FeNiBi2 (Cmmm)

The starting structure is that of CoSn (P6/mmm), with Co replaced by equal parts of Fe and Ni and Sn replaced by Bi in one ordered arrangement.

PBEsol: plane-wave DFT (VASP), gave the structure
MACE-MPA-0: machine-learned potential, relaxed for itself

Computing times, on virtual CPUs of a shared server
Method | k-points | One run
PBEsol (VASP) | 7×7×4 | 4.7 min on 16 CPUs
MACE-MPA-0 | n/a | under 1 s on 1 CPU
One run is the wall time to compute the 12-atom cell from scratch, at fixed geometry with those k-points, plus any analysis of its bands, orbitals and charges, which differs between methods.

A machine-learned potential finds that this structure, once disturbed, distorts and gains at least 16 meV per atom. The density of states is a broadened average over interpolated bands, and can be 20% or more from the value at the Fermi level itself. Bulk FeNiBi2 was computed with parallel spins. At its relaxed geometry under PBEsol, one antiparallel start ends about 135 meV per magnetic atom higher, and no other order was tried.

Formation energy (eV/atom): PBEsol gives 0.235, MACE-MPA-0 gives 0.284
Spin moment per atom (μB): PBEsol gives 0.62
Volume per atom (Å³): PBEsol gives 19.55, MACE-MPA-0 gives 20.41
Bulk modulus (GPa): MACE-MPA-0 gives 79
Density of states within 0.4 eV of E_F (states/eV per atom): PBEsol gives 0.83

It has no band gap in PBEsol, and the states at the Fermi level are mainly Fe d and Ni d.

At 0 K, MACE-MPA-0 finds no imaginary vibration in a supercell of 48 atoms. In PBEsol it is unstable against its elements.

The crystal is orthorhombic (Cmmm). Its primitive cell in extended XYZ format, in Å:
12
Lattice="2.6965 -4.8899 0 2.6965 4.8899 0 0 0 8.8958" pbc="T T T"
Fe 2.697 0 0
Fe 1.348 2.445 4.448
Fe 1.348 -2.445 4.448
Ni 1.348 2.445 0
Ni 1.348 -2.445 0
Ni 2.697 0 4.448
Bi 2.697 -1.599 2.201
Bi 2.697 1.599 2.201
Bi 0 0 0
Bi 2.697 -1.599 6.695
Bi 2.697 1.599 6.695
Bi 0 0 4.448